Relaxed structures: C12H12Br4CuN2

Biaxial strain was applied to C12H12Br4CuN2 in the (100) plane. Positive strain is tensile. The atoms and the rest of the lattice relaxed, so that the only stress is the imposed one.

C12H12Br4CuN2 (P-1), relaxed in r2SCAN+rVV10:
{"group": "P-1", "cell": {"a": 6.711, "b": 7.476, "c": 8.393, "alpha": 70.77, "beta": 71.41, "gamma": 75.17}, "sites": [["Br", "2i", 0.2306, 0.7927, 0.4861], ["Br", "2i", 0.4169, 0.4502, 0.2595], ["C", "2i", 0.0445, 0.4095, 0.0346], ["C", "2i", 0.1277, 0.2932, 0.7676], ["C", "2i", 0.1302, 0.2633, 0.9415], ["C", "2i", 0.2088, 0.1442, 0.6911], ["C", "2i", 0.2178, 0.0799, 0.0302], ["C", "2i", 0.2973, 0.9358, 0.9477], ["Cu", "1h", 0.5, 0.5, 0.5], ["H", "2i", 0.0542, 0.3641, 0.1692], ["H", "2i", 0.0593, 0.4295, 0.6924], ["H", "2i", 0.2095, 0.1563, 0.559], ["H", "2i", 0.221, 0.0486, 0.1652], ["H", "2i", 0.3486, 0.8609, 0.723], ["H", "2i", 0.3645, 0.7907, 0.0095], ["N", "2i", 0.2904, 0.9716, 0.7818]]}

C12H12Br4CuN2 (P-1), -0.8% biaxial strain in the (100) plane, relaxed in r2SCAN+D3(BJ):
{"group": "P-1", "cell": {"a": 6.791, "b": 7.436, "c": 8.356, "alpha": 70.49, "beta": 72.01, "gamma": 75.71}, "sites": [["Br", "2i", 0.2341, 0.791, 0.4848], ["Br", "2i", 0.4152, 0.447, 0.2601], ["C", "2i", 0.0432, 0.4091, 0.0354], ["C", "2i", 0.1244, 0.2926, 0.7685], ["C", "2i", 0.1288, 0.2631, 0.9426], ["C", "2i", 0.206, 0.1437, 0.6924], ["C", "2i", 0.2183, 0.0803, 0.032], ["C", "2i", 0.2982, 0.9363, 0.95], ["Cu", "1h", 0.5, 0.5, 0.5], ["H", "2i", 0.0512, 0.3627, 0.1711], ["H", "2i", 0.0541, 0.4281, 0.6928], ["H", "2i", 0.2055, 0.1554, 0.5603], ["H", "2i", 0.223, 0.0492, 0.1672], ["H", "2i", 0.3488, 0.8613, 0.7252], ["H", "2i", 0.3666, 0.7916, 0.0126], ["N", "2i", 0.2899, 0.9717, 0.7837]]}

C12H12Br4CuN2 (P-1), -0.8% biaxial strain in the (100) plane, relaxed in rVV10:
{"group": "P-1", "cell": {"a": 6.812, "b": 7.503, "c": 8.402, "alpha": 69.74, "beta": 72.02, "gamma": 74.68}, "sites": [["Br", "2i", 0.2227, 0.7974, 0.4882], ["Br", "2i", 0.4107, 0.4505, 0.2593], ["C", "2i", 0.0442, 0.4079, 0.0355], ["C", "2i", 0.1254, 0.2956, 0.7674], ["C", "2i", 0.1297, 0.2626, 0.9427], ["C", "2i", 0.2076, 0.1476, 0.6903], ["C", "2i", 0.2197, 0.0767, 0.0327], ["C", "2i", 0.3005, 0.9334, 0.9501], ["Cu", "1h", 0.5, 0.5, 0.5], ["H", "2i", 0.0533, 0.3593, 0.1718], ["H", "2i", 0.0548, 0.4338, 0.6914], ["H", "2i", 0.2069, 0.1625, 0.5572], ["H", "2i", 0.2243, 0.0424, 0.1689], ["H", "2i", 0.3515, 0.8619, 0.7233], ["H", "2i", 0.3695, 0.7867, 0.0132], ["N", "2i", 0.2924, 0.9723, 0.7823]]}

C12H12Br4CuN2 (P-1), -0.8% biaxial strain in the (100) plane, relaxed in r2SCAN+rVV10:
{"group": "P-1", "cell": {"a": 6.752, "b": 7.425, "c": 8.333, "alpha": 70.62, "beta": 71.84, "gamma": 76.31}, "sites": [["Br", "2i", 0.2355, 0.7903, 0.4837], ["Br", "2i", 0.4172, 0.447, 0.2581], ["C", "2i", 0.0435, 0.4095, 0.0353], ["C", "2i", 0.1247, 0.2924, 0.7676], ["C", "2i", 0.1291, 0.2638, 0.9421], ["C", "2i", 0.2061, 0.1435, 0.6914], ["C", "2i", 0.2183, 0.0818, 0.0317], ["C", "2i", 0.2978, 0.9376, 0.9496], ["Cu", "1h", 0.5, 0.5, 0.5], ["H", "2i", 0.0521, 0.3639, 0.1712], ["H", "2i", 0.0543, 0.4273, 0.6918], ["H", "2i", 0.2058, 0.1546, 0.5589], ["H", "2i", 0.2229, 0.0515, 0.1672], ["H", "2i", 0.3481, 0.8617, 0.7242], ["H", "2i", 0.3658, 0.7933, 0.0124], ["N", "2i", 0.2895, 0.9722, 0.783]]}

C12H12Br4CuN2 (P-1), -0.8% biaxial strain in the (100) plane, relaxed in HSE06+D3(BJ):
{"group": "P-1", "cell": {"a": 6.817, "b": 7.429, "c": 8.371, "alpha": 69.87, "beta": 72.02, "gamma": 74.06}, "sites": [["Br", "2i", 0.2245, 0.7957, 0.489], ["Br", "2i", 0.4119, 0.45, 0.2635], ["C", "2i", 0.0439, 0.4079, 0.0354], ["C", "2i", 0.1254, 0.2937, 0.7686], ["C", "2i", 0.1301, 0.2608, 0.9426], ["C", "2i", 0.2079, 0.1447, 0.692], ["C", "2i", 0.2199, 0.0745, 0.032], ["C", "2i", 0.3007, 0.9307, 0.949], ["Cu", "1h", 0.5, 0.5, 0.5], ["H", "2i", 0.0525, 0.3592, 0.1712], ["H", "2i", 0.0549, 0.4328, 0.6929], ["H", "2i", 0.207, 0.1593, 0.5595], ["H", "2i", 0.2242, 0.0399, 0.1677], ["H", "2i", 0.3523, 0.8585, 0.7244], ["H", "2i", 0.37, 0.7831, 0.0118], ["N", "2i", 0.2927, 0.9696, 0.783]]}

C12H12Br4CuN2 (P-1), +0.8% biaxial strain in the (100) plane, relaxed in r2SCAN+D3(BJ):
{"group": "P-1", "cell": {"a": 6.725, "b": 7.554, "c": 8.491, "alpha": 70.49, "beta": 70.99, "gamma": 73.23}, "sites": [["Br", "2i", 0.2253, 0.7966, 0.4893], ["Br", "2i", 0.4125, 0.4526, 0.2645], ["C", "2i", 0.0443, 0.4086, 0.0343], ["C", "2i", 0.1305, 0.2938, 0.7692], ["C", "2i", 0.1308, 0.2619, 0.942], ["C", "2i", 0.2118, 0.1447, 0.6929], ["C", "2i", 0.2171, 0.0764, 0.0301], ["C", "2i", 0.2976, 0.9325, 0.9477], ["Cu", "1h", 0.5, 0.5, 0.5], ["H", "2i", 0.0527, 0.362, 0.1678], ["H", "2i", 0.064, 0.432, 0.6944], ["H", "2i", 0.2136, 0.1586, 0.5618], ["H", "2i", 0.2187, 0.0433, 0.1641], ["H", "2i", 0.3513, 0.8594, 0.7246], ["H", "2i", 0.3646, 0.7863, 0.0088], ["N", "2i", 0.2923, 0.9702, 0.7829]]}

C12H12Br4CuN2 (P-1), +0.8% biaxial strain in the (100) plane, relaxed in rVV10:
{"group": "P-1", "cell": {"a": 6.76, "b": 7.623, "c": 8.537, "alpha": 69.74, "beta": 70.61, "gamma": 72.6}, "sites": [["Br", "2i", 0.2178, 0.8024, 0.49], ["Br", "2i", 0.4118, 0.4553, 0.2622], ["C", "2i", 0.0462, 0.4082, 0.0339], ["C", "2i", 0.1288, 0.296, 0.7686], ["C", "2i", 0.1314, 0.2622, 0.9417], ["C", "2i", 0.2099, 0.148, 0.6915], ["C", "2i", 0.2195, 0.0751, 0.0297], ["C", "2i", 0.2998, 0.9319, 0.947], ["Cu", "1h", 0.5, 0.5, 0.5], ["H", "2i", 0.0588, 0.3604, 0.1671], ["H", "2i", 0.0604, 0.4355, 0.694], ["H", "2i", 0.2098, 0.1639, 0.5601], ["H", "2i", 0.2227, 0.0401, 0.1642], ["H", "2i", 0.3514, 0.861, 0.7228], ["H", "2i", 0.3679, 0.7846, 0.0084], ["N", "2i", 0.2926, 0.9716, 0.7814]]}

C12H12Br4CuN2 (P-1), +0.8% biaxial strain in the (100) plane, relaxed in r2SCAN+rVV10:
{"group": "P-1", "cell": {"a": 6.685, "b": 7.54, "c": 8.467, "alpha": 70.63, "beta": 70.91, "gamma": 73.78}, "sites": [["Br", "2i", 0.2263, 0.7959, 0.4885], ["Br", "2i", 0.4128, 0.452, 0.2637], ["C", "2i", 0.044, 0.4089, 0.0345], ["C", "2i", 0.1308, 0.2623, 0.942], ["C", "2i", 0.1309, 0.2933, 0.7687], ["C", "2i", 0.2124, 0.1441, 0.6925], ["C", "2i", 0.2168, 0.0775, 0.0305], ["C", "2i", 0.2974, 0.9334, 0.9481], ["Cu", "1h", 0.5, 0.5, 0.5], ["H", "2i", 0.0518, 0.3627, 0.1685], ["H", "2i", 0.0642, 0.4309, 0.6935], ["H", "2i", 0.2146, 0.1573, 0.5609], ["H", "2i", 0.2181, 0.0452, 0.165], ["H", "2i", 0.3517, 0.8593, 0.7245], ["H", "2i", 0.3641, 0.7875, 0.0095], ["N", "2i", 0.2926, 0.9703, 0.7829]]}

C12H12Br4CuN2 (P-1), +0.8% biaxial strain in the (100) plane, relaxed in HSE06+D3(BJ):
{"group": "P-1", "cell": {"a": 6.761, "b": 7.55, "c": 8.506, "alpha": 69.88, "beta": 70.83, "gamma": 71.91}, "sites": [["Br", "2i", 0.2182, 0.8009, 0.4915], ["Br", "2i", 0.412, 0.455, 0.2666], ["C", "2i", 0.0444, 0.4078, 0.0344], ["C", "2i", 0.13, 0.294, 0.77], ["C", "2i", 0.1314, 0.26, 0.9423], ["C", "2i", 0.2124, 0.1447, 0.6937], ["C", "2i", 0.2185, 0.0722, 0.0303], ["C", "2i", 0.2999, 0.9284, 0.9475], ["Cu", "1h", 0.5, 0.5, 0.5], ["H", "2i", 0.0527, 0.3592, 0.1682], ["H", "2i", 0.0622, 0.4345, 0.6953], ["H", "2i", 0.2132, 0.1605, 0.5625], ["H", "2i", 0.2203, 0.0368, 0.1646], ["H", "2i", 0.3545, 0.8568, 0.7252], ["H", "2i", 0.3678, 0.7801, 0.009], ["N", "2i", 0.2944, 0.9683, 0.7832]]}

C12H12Br4CuN2 (P-1), +1.6% biaxial strain in the (100) plane, relaxed in r2SCAN+D3(BJ):
{"group": "P-1", "cell": {"a": 6.703, "b": 7.613, "c": 8.558, "alpha": 70.5, "beta": 70.68, "gamma": 72.14}, "sites": [["Br", "2i", 0.2222, 0.7986, 0.4911], ["Br", "2i", 0.4086, 0.4534, 0.2684], ["C", "2i", 0.042, 0.408, 0.0348], ["C", "2i", 0.1306, 0.2609, 0.9433], ["C", "2i", 0.1337, 0.2928, 0.771], ["C", "2i", 0.2152, 0.0748, 0.0315], ["C", "2i", 0.2161, 0.1434, 0.6954], ["C", "2i", 0.2974, 0.9306, 0.9496], ["Cu", "1h", 0.5, 0.5, 0.5], ["H", "2i", 0.0448, 0.3607, 0.1686], ["H", "2i", 0.0683, 0.4313, 0.696], ["H", "2i", 0.2144, 0.0416, 0.1651], ["H", "2i", 0.2196, 0.1574, 0.5648], ["H", "2i", 0.3556, 0.8571, 0.7277], ["H", "2i", 0.3636, 0.7841, 0.0108], ["N", "2i", 0.2949, 0.9683, 0.7854]]}

C12H12Br4CuN2 (P-1), +1.6% biaxial strain in the (100) plane, relaxed in rVV10:
{"group": "P-1", "cell": {"a": 6.731, "b": 7.683, "c": 8.605, "alpha": 69.75, "beta": 70.46, "gamma": 71.57}, "sites": [["Br", "2i", 0.215, 0.8042, 0.4912], ["Br", "2i", 0.4076, 0.4552, 0.2662], ["C", "2i", 0.0419, 0.4072, 0.0351], ["C", "2i", 0.1303, 0.2608, 0.9438], ["C", "2i", 0.1322, 0.2946, 0.7708], ["C", "2i", 0.2154, 0.1462, 0.6946], ["C", "2i", 0.2165, 0.0732, 0.0323], ["C", "2i", 0.2995, 0.9297, 0.9504], ["Cu", "1h", 0.5, 0.5, 0.5], ["H", "2i", 0.0442, 0.3579, 0.1699], ["H", "2i", 0.0649, 0.4343, 0.6959], ["H", "2i", 0.2165, 0.0381, 0.1666], ["H", "2i", 0.2178, 0.1622, 0.5635], ["H", "2i", 0.3575, 0.8583, 0.7273], ["H", "2i", 0.3667, 0.7823, 0.0122], ["N", "2i", 0.2964, 0.9695, 0.785]]}

C12H12Br4CuN2 (P-1), +1.6% biaxial strain in the (100) plane, relaxed in r2SCAN+rVV10:
{"group": "P-1", "cell": {"a": 6.66, "b": 7.599, "c": 8.535, "alpha": 70.63, "beta": 70.62, "gamma": 72.64}, "sites": [["Br", "2i", 0.2228, 0.7981, 0.4905], ["Br", "2i", 0.409, 0.4532, 0.2673], ["C", "2i", 0.042, 0.4082, 0.035], ["C", "2i", 0.1308, 0.2612, 0.943], ["C", "2i", 0.1343, 0.2927, 0.7702], ["C", "2i", 0.2151, 0.0757, 0.0316], ["C", "2i", 0.2167, 0.1432, 0.6945], ["C", "2i", 0.2972, 0.9314, 0.9496], ["Cu", "1h", 0.5, 0.5, 0.5], ["H", "2i", 0.0445, 0.3613, 0.1693], ["H", "2i", 0.069, 0.4309, 0.695], ["H", "2i", 0.2139, 0.0431, 0.1656], ["H", "2i", 0.2207, 0.1568, 0.5634], ["H", "2i", 0.3555, 0.8574, 0.727], ["H", "2i", 0.3631, 0.7851, 0.011], ["N", "2i", 0.2951, 0.9686, 0.7849]]}

C12H12Br4CuN2 (P-1), +1.6% biaxial strain in the (100) plane, relaxed in HSE06+D3(BJ):
{"group": "P-1", "cell": {"a": 6.744, "b": 7.611, "c": 8.573, "alpha": 69.88, "beta": 70.43, "gamma": 70.9}, "sites": [["Br", "2i", 0.2155, 0.8027, 0.4928], ["Br", "2i", 0.4096, 0.456, 0.2694], ["C", "2i", 0.0426, 0.4074, 0.0347], ["C", "2i", 0.1311, 0.2591, 0.9433], ["C", "2i", 0.1325, 0.2931, 0.7717], ["C", "2i", 0.2161, 0.1436, 0.6958], ["C", "2i", 0.2168, 0.071, 0.0312], ["C", "2i", 0.2998, 0.927, 0.9488], ["Cu", "1h", 0.5, 0.5, 0.5], ["H", "2i", 0.0467, 0.3584, 0.1684], ["H", "2i", 0.0659, 0.4338, 0.697], ["H", "2i", 0.2164, 0.0356, 0.165], ["H", "2i", 0.2186, 0.1596, 0.5651], ["H", "2i", 0.358, 0.855, 0.7277], ["H", "2i", 0.3671, 0.7786, 0.0101], ["N", "2i", 0.297, 0.9669, 0.7851]]}

C12H12Br4CuN2 (P-1), +1.6% biaxial strain in the (100) plane, other dimensions held, relaxed in r2SCAN+D3(BJ):
{"group": "P-1", "cell": {"a": 6.772, "b": 7.616, "c": 8.558, "alpha": 70.5, "beta": 70.97, "gamma": 74.19}, "sites": [["Br", "2i", 0.2311, 0.7926, 0.4879], ["Br", "2i", 0.4172, 0.4497, 0.2648], ["C", "2i", 0.0439, 0.4101, 0.0338], ["C", "2i", 0.1265, 0.2935, 0.7723], ["C", "2i", 0.1284, 0.2645, 0.943], ["C", "2i", 0.2069, 0.1457, 0.6975], ["C", "2i", 0.2148, 0.0824, 0.0306], ["C", "2i", 0.2938, 0.9394, 0.9501], ["Cu", "1h", 0.5, 0.5, 0.5], ["H", "2i", 0.0538, 0.3647, 0.1658], ["H", "2i", 0.0594, 0.4285, 0.6977], ["H", "2i", 0.2077, 0.1581, 0.5679], ["H", "2i", 0.2176, 0.051, 0.1632], ["H", "2i", 0.3463, 0.8651, 0.7296], ["H", "2i", 0.3601, 0.7959, 0.0116], ["N", "2i", 0.2877, 0.9745, 0.787]]}

C12H12Br4CuN2 (P-1), +1.6% biaxial strain in the (100) plane, other dimensions held, relaxed in rVV10:
{"group": "P-1", "cell": {"a": 6.802, "b": 7.685, "c": 8.605, "alpha": 69.74, "beta": 70.63, "gamma": 73.54}, "sites": [["Br", "2i", 0.2227, 0.7982, 0.4896], ["Br", "2i", 0.4161, 0.4525, 0.2625], ["C", "2i", 0.0457, 0.4096, 0.0336], ["C", "2i", 0.1256, 0.2952, 0.7721], ["C", "2i", 0.1292, 0.2645, 0.9432], ["C", "2i", 0.2061, 0.1482, 0.6968], ["C", "2i", 0.2169, 0.0808, 0.0312], ["C", "2i", 0.2959, 0.9383, 0.9507], ["Cu", "1h", 0.5, 0.5, 0.5], ["H", "2i", 0.0571, 0.4315, 0.6975], ["H", "2i", 0.0589, 0.3634, 0.1655], ["H", "2i", 0.2055, 0.1624, 0.5669], ["H", "2i", 0.2207, 0.0476, 0.1643], ["H", "2i", 0.3473, 0.8656, 0.7292], ["H", "2i", 0.3631, 0.7937, 0.0128], ["N", "2i", 0.2887, 0.9752, 0.7867]]}

C12H12Br4CuN2 (P-1), +1.6% biaxial strain in the (100) plane, other dimensions held, relaxed in r2SCAN+rVV10:
{"group": "P-1", "cell": {"a": 6.728, "b": 7.603, "c": 8.535, "alpha": 70.63, "beta": 70.96, "gamma": 74.68}, "sites": [["Br", "2i", 0.2321, 0.7924, 0.4872], ["Br", "2i", 0.4174, 0.4496, 0.2637], ["C", "2i", 0.0438, 0.4102, 0.034], ["C", "2i", 0.1272, 0.2935, 0.7714], ["C", "2i", 0.1287, 0.2649, 0.9427], ["C", "2i", 0.2077, 0.1458, 0.6966], ["C", "2i", 0.2147, 0.0832, 0.0306], ["C", "2i", 0.2936, 0.9402, 0.9499], ["Cu", "1h", 0.5, 0.5, 0.5], ["H", "2i", 0.053, 0.3652, 0.1666], ["H", "2i", 0.0602, 0.4283, 0.6966], ["H", "2i", 0.2089, 0.1579, 0.5664], ["H", "2i", 0.2172, 0.0523, 0.1636], ["H", "2i", 0.3464, 0.8655, 0.7287], ["H", "2i", 0.3597, 0.7969, 0.0116], ["N", "2i", 0.2879, 0.9749, 0.7864]]}

C12H12Br4CuN2 (P-1), +1.6% biaxial strain in the (100) plane, other dimensions held, relaxed in HSE06+D3(BJ):
{"group": "P-1", "cell": {"a": 6.804, "b": 7.61, "c": 8.573, "alpha": 69.88, "beta": 70.82, "gamma": 73.01}, "sites": [["Br", "2i", 0.2254, 0.7972, 0.4895], ["Br", "2i", 0.4158, 0.4513, 0.2674], ["C", "2i", 0.0441, 0.4093, 0.0339], ["C", "2i", 0.1262, 0.294, 0.7729], ["C", "2i", 0.1292, 0.2629, 0.9431], ["C", "2i", 0.2077, 0.1463, 0.698], ["C", "2i", 0.2163, 0.0787, 0.0306], ["C", "2i", 0.2962, 0.936, 0.9496], ["Cu", "1h", 0.5, 0.5, 0.5], ["H", "2i", 0.0542, 0.3621, 0.1661], ["H", "2i", 0.058, 0.4312, 0.6984], ["H", "2i", 0.2076, 0.1607, 0.5683], ["H", "2i", 0.2193, 0.0449, 0.1634], ["H", "2i", 0.3496, 0.8635, 0.7296], ["H", "2i", 0.3635, 0.7906, 0.0115], ["N", "2i", 0.2901, 0.9733, 0.787]]}
